Relaxed structures: ScGe2

In ScGe2, one Ge atom in 32 (site 2 of 3) was replaced by Al or Si. All runs used one cell of 48 atoms, in which the atoms and the lattice relaxed.

ScGe2 (C2/c), relaxed in r2SCAN:
{"group": "C2/c", "cell": {"a": 5.404, "b": 5.403, "c": 15.358, "beta": 100.13}, "sites": [["Ge", "4e", 0, 0.1249, 0.75], ["Ge", "4e", 0, 0.3751, 0.25], ["Ge", "8f", 0.1527, 0.1249, 0.0553], ["Sc", "8f", 0.1768, 0.3751, 0.6035]]}

ScGe2 (C2/c), relaxed in HSE06:
{"group": "C2/c", "cell": {"a": 5.415, "b": 5.414, "c": 15.213, "beta": 100.24}, "sites": [["Ge", "4e", 0, 0.1249, 0.75], ["Ge", "4e", 0, 0.3753, 0.25], ["Ge", "8f", 0.1535, 0.1249, 0.0567], ["Sc", "8f", 0.1763, 0.3751, 0.6025]]}

ScGe2 (C2/c), relaxed in HISS:
{"group": "C2/c", "cell": {"a": 5.384, "b": 5.382, "c": 15.279, "beta": 100.15}, "sites": [["Ge", "4e", 0, 0.1249, 0.75], ["Ge", "4e", 0, 0.3753, 0.25], ["Ge", "8f", 0.1527, 0.1249, 0.0551], ["Sc", "8f", 0.1767, 0.3751, 0.6033]]}

Al substituting for Ge (site 2 of 3) in ScGe2 (C2/c), 1 in 32, relaxed in r2SCAN:
48
Lattice="-7.6552 -0.0004 0.0008 -0.0004 -7.6552 0.0008 -1.9154 -1.9154 15.0427" pbc="T T T"
Ge -5.718 -5.716 0.001
Ge -1.94 -5.716 0.001
Ge -7.655 -3.828 0.007
Al -3.828 -3.827 0.001
Ge -5.717 -1.938 0.001
Ge -1.94 -1.938 0.001
Ge 0 0 0
Sc -5.734 -7.655 2.207
Sc -1.922 -7.657 2.205
Sc -1.853 -3.827 2.249
Sc -5.802 -3.83 2.25
Ge -7.655 -5.764 2.939
Ge -3.827 -5.708 2.871
Ge -7.654 -1.893 2.94
Ge -3.828 -1.948 2.871
Ge -3.829 -7.656 4.549
Ge -7.657 -7.656 4.632
Ge -7.656 -3.828 4.609
Ge -3.829 -3.828 4.596
Sc -5.735 -5.745 5.308
Sc -1.923 -5.744 5.299
Sc -5.734 -1.912 5.303
Sc -1.922 -1.913 5.313
Ge -5.735 -7.657 7.514
Ge -1.922 -7.649 7.522
Ge -3.821 -5.75 7.522
Ge -7.665 -5.734 7.523
Ge -5.741 -3.83 7.522
Ge -1.914 -3.836 7.531
Ge -7.647 -1.924 7.522
Ge -3.837 -1.906 7.521
Sc -7.658 -7.649 9.732
Sc -3.827 -7.648 9.745
Sc -7.659 -3.837 9.742
Sc -3.826 -3.836 9.736
Ge -5.743 -5.742 10.449
Ge -5.743 -1.915 10.435
Ge -1.915 -1.914 10.413
Ge -1.915 -5.742 10.495
Ge -7.678 -1.917 12.105
Ge -3.807 -1.916 12.105
Ge -7.623 -5.743 12.173
Ge -3.863 -5.744 12.173
Sc -5.744 -7.718 12.795
Sc -1.914 -7.649 12.839
Sc -5.741 -3.769 12.794
Sc -1.916 -3.837 12.838
Ge -5.743 -1.916 15.038

Al substituting for Ge (site 2 of 3) in ScGe2 (C2/c), 1 in 32, relaxed in PBEsol:
48
Lattice="-7.639 0.0001 0.0011 0.0001 -7.639 0.0011 -1.9118 -1.9118 14.5977" pbc="T T T"
Ge -1.93 -5.709 0.001
Ge -7.638 -3.82 0.003
Al -3.819 -3.82 0.001
Ge -5.708 -1.93 0.001
Ge -1.93 -1.93 0.002
Ge -7.638 -0.001 0.001
Sc -5.721 -7.638 2.178
Sc -1.918 -7.64 2.178
Sc -5.782 -3.821 2.215
Sc -1.857 -3.819 2.215
Ge -3.82 -5.698 2.739
Ge -3.82 -1.942 2.74
Ge -7.639 -5.75 2.795
Ge -7.638 -1.89 2.795
Ge -7.639 -7.64 4.541
Ge -3.821 -7.64 4.481
Ge -7.639 -3.82 4.528
Ge -3.821 -3.82 4.521
Sc -5.725 -5.732 5.119
Sc -1.916 -5.732 5.111
Sc -5.724 -1.909 5.114
Sc -1.917 -1.909 5.122
Ge -5.726 -7.638 7.293
Ge -1.915 -7.635 7.3
Ge -7.649 -5.722 7.301
Ge -3.814 -5.737 7.3
Ge -5.728 -3.822 7.3
Ge -1.913 -3.824 7.307
Ge -7.633 -1.917 7.3
Ge -3.829 -1.902 7.298
Sc -7.642 -7.634 9.478
Sc -3.819 -7.635 9.489
Sc -7.642 -3.827 9.486
Sc -3.819 -3.826 9.481
Ge -5.731 -5.73 10.079
Ge -1.911 -5.73 10.119
Ge -5.731 -1.911 10.072
Ge -1.911 -1.911 10.058
Ge -7.661 -1.913 11.805
Ge -3.801 -1.912 11.805
Ge -7.609 -5.73 11.86
Ge -3.852 -5.731 11.861
Sc -5.732 -7.694 12.385
Sc -1.911 -7.633 12.422
Sc -5.729 -3.768 12.385
Sc -1.913 -3.83 12.422
Ge -7.62 -7.62 14.597
Ge -5.73 -1.913 14.596

Al substituting for Ge (site 2 of 3) in ScGe2 (C2/c), 1 in 32, relaxed in HSE06:
48
Lattice="-7.6699 0 0.0013 0 -7.6699 0.0013 -1.9199 -1.9199 14.901" pbc="T T T"
Ge -5.731 -5.729 0.001
Ge -1.941 -5.729 0.001
Ge -7.668 -3.836 0.006
Al -3.835 -3.835 0.001
Ge -5.731 -1.939 0.001
Ge -1.941 -1.939 0.002
Ge 0.001 -0.001 0
Sc -5.742 -7.668 2.203
Sc -1.928 -7.672 2.202
Sc -5.814 -3.838 2.245
Sc -1.856 -3.834 2.244
Ge -3.835 -5.718 2.829
Ge -3.836 -1.954 2.827
Ge -7.67 -5.776 2.89
Ge -7.668 -1.896 2.89
Ge -3.837 -7.671 4.532
Ge -7.671 -7.671 4.61
Ge -7.67 -3.835 4.587
Ge -3.837 -3.835 4.582
Sc -5.747 -5.756 5.245
Sc -1.926 -5.755 5.234
Sc -5.747 -1.915 5.238
Sc -1.925 -1.916 5.249
Ge -5.745 -7.672 7.443
Ge -1.926 -7.664 7.452
Ge -3.826 -5.764 7.452
Ge -7.683 -5.743 7.453
Ge -5.752 -3.837 7.452
Ge -1.918 -3.845 7.461
Ge -7.661 -1.929 7.452
Ge -3.847 -1.907 7.451
Sc -7.674 -7.665 9.655
Sc -3.834 -7.664 9.67
Sc -7.674 -3.843 9.666
Sc -3.834 -3.843 9.658
Ge -5.755 -5.753 10.321
Ge -5.755 -1.919 10.316
Ge -1.919 -1.919 10.293
Ge -1.918 -5.753 10.371
Ge -7.694 -1.921 12.014
Ge -3.814 -1.92 12.014
Ge -7.636 -5.754 12.076
Ge -3.872 -5.755 12.075
Sc -5.756 -7.734 12.66
Sc -1.918 -7.662 12.701
Sc -5.752 -3.775 12.659
Sc -1.921 -3.848 12.701
Ge -5.754 -1.921 14.898

Al substituting for Ge (site 2 of 3) in ScGe2 (C2/c), 1 in 32, relaxed in HISS:
48
Lattice="-7.6275 -0.0006 0.0008 -0.0006 -7.6275 0.0008 -1.9085 -1.9085 14.9634" pbc="T T T"
Ge -5.701 -5.697 0.001
Ge -1.93 -5.698 0.001
Ge -7.627 -3.814 0.006
Al -3.815 -3.814 0.001
Ge -5.7 -1.928 0.001
Ge -1.931 -1.927 0.001
Ge 0 0 0
Sc -5.712 -7.627 2.199
Sc -1.917 -7.629 2.198
Sc -5.786 -3.816 2.244
Sc -1.842 -3.813 2.243
Ge -7.628 -5.744 2.926
Ge -3.813 -5.685 2.86
Ge -7.626 -1.886 2.926
Ge -3.815 -1.944 2.859
Ge -3.816 -7.629 4.524
Ge -7.629 -7.629 4.609
Ge -7.628 -3.814 4.585
Ge -3.816 -3.814 4.577
Sc -5.714 -5.725 5.278
Sc -1.916 -5.724 5.267
Sc -5.714 -1.905 5.271
Sc -1.915 -1.905 5.282
Ge -5.712 -7.631 7.473
Ge -1.916 -7.62 7.483
Ge -7.639 -5.712 7.482
Ge -3.805 -5.732 7.483
Ge -5.722 -3.815 7.483
Ge -1.906 -3.825 7.492
Ge -7.618 -1.919 7.483
Ge -3.825 -1.897 7.483
Sc -7.631 -7.622 9.683
Sc -3.813 -7.621 9.698
Sc -7.632 -3.823 9.694
Sc -3.812 -3.822 9.687
Ge -5.723 -5.721 10.388
Ge -1.907 -5.721 10.441
Ge -5.722 -1.908 10.38
Ge -1.908 -1.908 10.356
Ge -7.651 -1.911 12.039
Ge -3.793 -1.909 12.039
Ge -7.593 -5.722 12.106
Ge -3.851 -5.723 12.105
Sc -5.724 -7.694 12.722
Sc -5.72 -3.75 12.721
Sc -1.907 -7.62 12.767
Sc -1.91 -3.825 12.766
Ge -5.722 -1.909 14.959

Si substituting for Ge (site 2 of 3) in ScGe2 (C2/c), 1 in 32, relaxed in r2SCAN:
48
Lattice="-7.6329 -0.0011 0.0001 -0.0011 -7.6329 0.0001 -1.9087 -1.9087 15.113" pbc="T T T"
Ge -5.693 -5.692 0
Ge -1.942 -5.692 0
Si -3.817 -3.817 0
Ge -0.001 -3.816 0.001
Ge -5.692 -1.941 0
Ge -1.942 -1.941 0.001
Ge -3.817 0 -0.001
Ge 0 0 0
Sc -5.727 -7.634 2.206
Sc -1.907 -7.633 2.206
Sc -5.714 -3.818 2.208
Sc -1.919 -3.817 2.208
Ge -7.633 -5.723 2.931
Ge -3.817 -5.727 2.941
Ge -7.632 -1.912 2.931
Ge -3.816 -1.907 2.941
Ge -7.635 -7.634 4.6
Ge -3.818 -7.633 4.614
Ge -7.634 -3.818 4.606
Ge -3.818 -3.817 4.614
Sc -5.728 -5.726 5.339
Sc -1.907 -5.725 5.34
Sc -5.727 -1.909 5.339
Sc -1.907 -1.908 5.338
Ge -5.726 -7.635 7.556
Ge -1.909 -7.634 7.557
Ge -7.633 -5.727 7.557
Ge -3.818 -5.725 7.557
Ge -5.726 -3.817 7.557
Ge -1.908 -3.817 7.557
Ge -7.634 -1.909 7.557
Ge -3.816 -1.909 7.556
Sc -7.634 -7.636 9.775
Sc -3.818 -7.635 9.774
Sc -7.634 -3.815 9.774
Sc -3.817 -3.815 9.774
Ge -5.725 -5.725 10.499
Ge -1.909 -5.724 10.499
Ge -5.725 -1.908 10.508
Ge -1.909 -1.908 10.513
Ge -7.636 -5.727 12.172
Ge -3.816 -5.726 12.172
Ge -7.631 -1.91 12.182
Ge -3.819 -1.91 12.182
Sc -5.726 -7.623 12.905
Sc -1.909 -7.635 12.907
Sc -5.725 -3.829 12.905
Sc -1.909 -3.815 12.907

Si substituting for Ge (site 2 of 3) in ScGe2 (C2/c), 1 in 32, relaxed in PBEsol:
48
Lattice="-7.618 0.0002 0.001 0.0002 -7.618 0.001 -1.9063 -1.9063 14.6482" pbc="T T T"
Ge -5.682 -5.682 0.001
Ge -1.936 -5.682 0.001
Si -3.809 -3.809 0.001
Ge 0 -3.809 0.002
Ge -5.683 -1.935 0.001
Ge -1.935 -1.935 0.001
Ge 0 0 0
Sc -5.715 -7.618 2.176
Sc -1.902 -7.618 2.175
Sc -5.701 -3.809 2.176
Sc -1.916 -3.809 2.176
Ge -7.617 -5.71 2.788
Ge -3.808 -5.716 2.793
Ge -7.617 -1.908 2.787
Ge -3.809 -1.903 2.793
Ge -7.619 -7.618 4.516
Ge -3.81 -7.618 4.527
Ge -7.619 -3.809 4.52
Ge -3.81 -3.809 4.527
Sc -5.716 -5.714 5.14
Sc -1.904 -5.714 5.14
Sc -5.716 -1.905 5.139
Sc -1.904 -1.905 5.139
Ge -5.714 -7.62 7.324
Ge -1.905 -7.619 7.325
Ge -7.619 -5.715 7.326
Ge -3.811 -5.714 7.325
Ge -5.715 -3.809 7.325
Ge -1.904 -3.81 7.326
Ge -7.62 -1.905 7.325
Ge -3.809 -1.906 7.324
Sc -7.619 -7.62 9.512
Sc -3.81 -7.62 9.511
Sc -7.62 -3.808 9.511
Sc -3.81 -3.808 9.51
Ge -5.715 -5.714 10.123
Ge -1.906 -5.714 10.123
Ge -5.715 -1.905 10.13
Ge -1.906 -1.905 10.134
Ge -7.621 -5.716 11.857
Ge -3.809 -5.716 11.857
Ge -7.616 -1.907 11.863
Ge -3.814 -1.907 11.863
Sc -5.715 -7.608 12.474
Sc -1.906 -7.622 12.475
Sc -5.715 -3.823 12.474
Sc -1.906 -3.809 12.475
Ge -5.715 -1.907 14.647

Si substituting for Ge (site 2 of 3) in ScGe2 (C2/c), 1 in 32, relaxed in HSE06:
48
Lattice="-7.6464 -0.0006 0.0004 -0.0006 -7.6464 0.0004 -1.9125 -1.9125 14.9636" pbc="T T T"
Ge -5.705 -5.703 0
Ge -1.945 -5.702 0
Si -3.824 -3.823 0
Ge -0.001 -3.823 0.001
Ge -5.705 -1.942 0
Ge -1.944 -1.942 0.001
Ge -3.824 0 -0.001
Ge 0 0 0
Sc -5.737 -7.647 2.2
Sc -1.91 -7.647 2.2
Sc -5.721 -3.824 2.2
Sc -1.925 -3.824 2.2
Ge -7.646 -5.732 2.88
Ge -3.823 -5.738 2.891
Ge -7.646 -1.916 2.88
Ge -3.823 -1.909 2.891
Ge -7.648 -7.647 4.574
Ge -3.825 -7.647 4.591
Ge -7.648 -3.824 4.58
Ge -3.825 -3.824 4.589
Sc -5.738 -5.736 5.271
Sc -1.91 -5.735 5.271
Sc -5.738 -1.912 5.271
Sc -1.91 -1.912 5.27
Ge -5.735 -7.649 7.481
Ge -1.911 -7.648 7.482
Ge -7.646 -5.737 7.483
Ge -3.825 -5.735 7.482
Ge -5.735 -3.825 7.482
Ge -1.91 -3.824 7.483
Ge -7.647 -1.912 7.482
Ge -3.822 -1.913 7.481
Sc -7.648 -7.649 9.695
Sc -3.824 -7.649 9.693
Sc -7.648 -3.821 9.693
Sc -3.824 -3.821 9.693
Ge -5.736 -5.735 10.375
Ge -1.913 -5.735 10.374
Ge -5.735 -1.912 10.384
Ge -1.913 -1.911 10.391
Ge -7.65 -5.737 12.073
Ge -3.822 -5.737 12.074
Ge -7.643 -1.914 12.084
Ge -3.828 -1.914 12.085
Sc -5.736 -7.635 12.764
Sc -1.913 -7.65 12.764
Sc -5.735 -3.838 12.764
Sc -1.913 -3.822 12.764

Si substituting for Ge (site 2 of 3) in ScGe2 (C2/c), 1 in 32, relaxed in HISS:
48
Lattice="-7.6041 -0.0014 0 -0.0014 -7.6041 0 -1.9014 -1.9014 15.0318" pbc="T T T"
Ge -5.673 -5.671 -0.001
Ge -1.935 -5.671 0
Si -3.803 -3.802 0
Ge -0.001 -3.801 0.001
Ge -5.673 -1.933 0
Ge -1.934 -1.932 0.001
Ge -3.803 0 -0.001
Ge 0 0 0
Sc -5.706 -7.605 2.197
Sc -1.9 -7.605 2.197
Sc -5.691 -3.803 2.197
Sc -1.913 -3.802 2.197
Ge -7.604 -5.701 2.918
Ge -3.802 -5.706 2.928
Ge -7.604 -1.906 2.918
Ge -3.802 -1.9 2.929
Ge -7.606 -7.605 4.571
Ge -3.804 -7.605 4.587
Ge -7.605 -3.804 4.577
Ge -3.804 -3.803 4.586
Sc -5.707 -5.704 5.309
Sc -1.9 -5.703 5.31
Sc -5.706 -1.902 5.309
Sc -1.9 -1.901 5.308
Ge -5.704 -7.607 7.515
Ge -1.902 -7.605 7.516
Ge -7.604 -5.706 7.516
Ge -3.803 -5.704 7.516
Ge -5.703 -3.804 7.516
Ge -1.9 -3.803 7.517
Ge -7.605 -1.902 7.516
Ge -3.801 -1.903 7.516
Sc -7.606 -7.607 9.723
Sc -3.804 -7.607 9.722
Sc -7.605 -3.801 9.723
Sc -3.803 -3.8 9.722
Ge -5.704 -5.703 10.445
Ge -1.902 -5.703 10.445
Ge -5.703 -1.901 10.455
Ge -1.902 -1.901 10.46
Ge -7.607 -5.705 12.103
Ge -3.801 -5.704 12.103
Ge -7.601 -1.903 12.114
Ge -3.806 -1.903 12.114
Sc -5.704 -7.593 12.835
Sc -1.902 -7.607 12.835
Sc -5.703 -3.816 12.835
Sc -1.902 -3.801 12.835
